Cubic TaRuFeAl from first principles

The starting structure is a calculated one from the Open Quantum Materials Database.

We optimised the atoms and lattice with plane-wave r2SCAN in our DFT code, keeping the symmetry. For comparison we relaxed it with the hybrid HSE06 (our DFT code) and PBEsol (our DFT code).

Computing times, on virtual CPUs of a shared AMD EPYC server
Method | k-points | One run
r2SCAN (our DFT code) | 12×12×12 | 32 s on 1 CPU
r2SCAN (VASP) | 12×12×12 | not given
PBEsol (our DFT code) | 12×12×12 | 20 s on 1 CPU
r2SCAN+rVV10 (VASP) | 12×12×12 | not given
HISS (our DFT code) | 11×11×11 | 32 s on 6 CPUs
HSE06 (our DFT code) | 11×11×11 | 29 s on 6 CPUs
RPA@r2SCAN (VASP) | n/a | not given
PBEsol+DMFT (w2dynamics) | 18×18×18 | not given
One run is the wall time to compute the 4-atom cell from scratch, at fixed geometry with those k-points, plus any analysis of its bands, orbitals and charges, which differs between methods. The RPA's time for a cell covers about twenty starts of its program, on the primitive cell and several k-meshes, which count as one run. DMFT's k-points and times are for primitive cells, which can have fewer atoms, and one run covers its bands and all the iterations of its loop.

The properties listed below are for a state with no moment on Fe.

data_TaRuFeAl
_symmetry_space_group_name_H-M 'F-43m'
_symmetry_Int_Tables_number 216
_cell_length_a 6.023
_cell_length_b 6.023
_cell_length_c 6.023
_cell_angle_alpha 90
_cell_angle_beta 90
_cell_angle_gamma 90
loop_
_atom_site_label
_atom_site_fract_x
_atom_site_fract_y
_atom_site_fract_z
Al1 0 0 0.5
Fe1 0.25 0.25 0.25
Ru1 0.25 0.25 0.75
Ta1 0 0 0

Property | Method and value
Band gap (eV) | r2SCAN gives 0.49, HSE06 gives 1.17, PBEsol gives 0.16
Formation energy (eV/atom) | r2SCAN gives −0.531, HSE06 gives −0.524, PBEsol gives −0.573
Volume per atom (Å³) | r2SCAN gives 13.66, HSE06 gives 13.57, PBEsol gives 13.50
Bulk modulus (GPa) | r2SCAN gives 246, HSE06 gives 250, PBEsol gives 248
Harmonic-mean electron mass (m_e) | r2SCAN gives 0.240, HSE06 gives 0.239
Harmonic-mean hole mass (m_e) | r2SCAN gives 0.40, HSE06 gives 0.43

In r2SCAN the gap is indirect; the valence edge is mainly Fe d and Ru d; the conduction edge is mainly Ta d. The hybrid HISS in our DFT code disagrees on the band gap, giving 1.54 eV. Dynamical mean-field theory (PBEsol+DMFT in w2dynamics; U = 6.6 eV and J = 0.82 eV on Fe d; U = 4.7 eV and J = 0.62 eV on Ru d) describes the paramagnet at 600 K. Such results depend on U and J, and a gap is typically 0.6 eV off. The paramagnet is an insulator, whose states are 85% Fe and Ru d just below the gap and 70% just above. It has a gap of about 0.2 eV and no large unscreened d moment.

At 0 K, PBEsol finds no imaginary vibration at the zone centre. The RPA's numerical error is about 5 meV per atom in a crystal with a clear gap and 15 in one without, or at times three times that, so it doesn't resolve smaller differences. Its formation energies count from magnetic elements whose own energies can be 0.1 to 0.2 eV per atom off. In RPA@r2SCAN (VASP), at the r2SCAN geometry, this crystal's formation energy from the elements is −0.565 eV/atom.